Relaxed structures: In4AlAs5

In In4AlAs5, every As atom was replaced by N or Sb. Each began in the structure of In4AlAs5, and the atoms and the lattice relaxed within its symmetry.

In4AlAs5 (I-4m2), relaxed in LDA (VASP):
{"group": "I-4m2", "cell": {"a": 4.215, "c": 29.691}, "sites": [["Al", "2c", 0, 0.5, 0.25], ["As", "2a", 0, 0, 0], ["As", "4e", 0, 0, 0.2061], ["As", "4e", 0, 0, 0.3972], ["In", "4f", 0, 0.5, 0.0514], ["In", "4f", 0, 0.5, 0.6542]]}

In4AlN5 (I-4m2), relaxed in LDA (VASP):
{"group": "I-4m2", "cell": {"a": 3.406, "c": 24.171}, "sites": [["Al", "2c", 0, 0.5, 0.25], ["In", "4f", 0, 0.5, 0.0529], ["In", "4f", 0, 0.5, 0.6588], ["N", "2a", 0, 0, 0], ["N", "4e", 0, 0, 0.2122], ["N", "4e", 0, 0, 0.3942]]}
